Relaxed structures: YSc3AlN5

One point defect at a time was put into YSc3AlN5: N vacancy (site 3 of 5); Sc vacancy (site 2 of 3); N interstitial. The perfect cell has 30 atoms. Its lattice was held, and the atoms relaxed.

A neutral N vacancy (site 3 of 5) in YSc3AlN5 (R3m), 30-atom cell, relaxed in PBE (VASP):
29
Lattice="-4.8023 -2.7726 0 -4.8023 2.7726 0 1.6008 -0.9242 -13.0087" pbc="T T T"
N -6.403 0.001 -11.561
N -3.202 0 -11.561
N 0.001 0 -11.561
Sc -3.201 -1.848 -10.307
Sc -4.802 0.923 -10.307
Sc -1.601 0.924 -10.274
N -4.804 -0.925 -8.938
N -1.601 -0.923 -8.938
N -3.2 1.848 -8.938
Sc -3.265 -0.036 -7.717
Sc 0.063 -0.036 -7.717
Sc -6.403 0.073 -7.717
N -3.202 -1.848 -6.363
N -4.802 0.924 -6.363
Al -1.601 -1.052 -5.188
Al -4.692 -0.86 -5.188
Al -3.312 1.912 -5.188
N -6.403 -0.023 -4.158
N -3.182 0.011 -4.158
N -0.019 0.011 -4.158
Sc -1.601 0.924 -2.809
Sc -3.202 -1.848 -2.746
Sc -4.803 0.924 -2.746
N -4.798 -0.922 -1.532
N -1.601 -0.929 -1.532
N -3.205 1.851 -1.531
Y -6.404 -0.003 -0.02
Y -3.2 0.002 -0.02
Y -0.001 0.001 -0.02

A neutral Sc vacancy (site 2 of 3) in YSc3AlN5 (R3m), 30-atom cell, relaxed in PBE (VASP):
29
Lattice="-4.8023 -2.7726 0 -4.8023 2.7726 0 1.6008 -0.9242 -13.0087" pbc="T T T"
N -4.802 -2.772 -11.602
N -6.404 -0.001 -11.602
N -3.203 0.001 -11.558
Sc -3.202 -1.81 -10.212
Sc -4.77 0.906 -10.212
Sc -1.634 0.906 -10.212
N -4.925 -0.994 -9.018
N -1.479 -0.994 -9.018
N -8.005 -0.783 -9.018
Sc -6.404 0 -7.672
Sc -0.001 0.001 -7.672
N -3.2 -1.972 -6.237
N -6.295 -1.788 -6.237
N -4.907 0.985 -6.239
Al -4.71 -0.87 -5.345
Al -1.689 -0.873 -5.342
Al -3.202 1.741 -5.345
N -3.201 0 -4.156
N -6.402 0.001 -4.041
N 0 -0.002 -4.041
Sc -3.201 -1.857 -2.849
Sc -6.396 -1.845 -2.849
Sc -4.808 0.928 -2.843
N -4.797 -0.92 -1.514
N -1.606 -0.921 -1.514
N -3.202 1.842 -1.514
Y -4.803 -2.766 -0.03
Y -6.409 -0.003 -0.03
Y -3.197 -0.003 -0.033

A neutral N interstitial in YSc3AlN5 (R3m), 30-atom cell, spin-polarized, relaxed in PBE (VASP):
31
Lattice="-4.8023 -2.7726 0 -4.8023 2.7726 0 1.6008 -0.9242 -13.0087" pbc="T T T"
N -4.8 -2.743 -11.587
N -6.401 0.031 -11.587
N -3.201 0.028 -11.583
Sc -6.414 -1.808 -10.314
Sc -3.203 -1.806 -10.313
Sc -4.793 0.965 -10.313
N -8.007 -0.871 -9.03
N -4.807 -0.87 -9.021
N -1.602 -0.87 -9.021
Sc -4.828 -2.701 -7.788
Sc -6.393 0.067 -7.781
Sc -3.205 0.058 -7.686
N -3.21 -1.794 -6.493
N -6.422 -1.749 -6.459
N -4.795 1.021 -6.45
Al -8.041 -0.65 -5.509
Al -4.978 -0.973 -5.284
Al -1.446 -0.977 -5.275
N -4.909 -2.639 -4.177
N -6.276 0.129 -4.161
N -3.166 -0.337 -4.126
N -3.202 0.979 -4.109
Sc -3.193 -1.971 -2.796
Sc -6.361 -1.85 -2.741
Sc -4.83 0.921 -2.734
N -4.796 -0.913 -1.501
N -1.595 -0.911 -1.499
N -7.999 -0.912 -1.424
Y -4.798 -2.755 -0.029
Y -6.402 0.016 -0.025
Y -3.197 0.008 -0.037
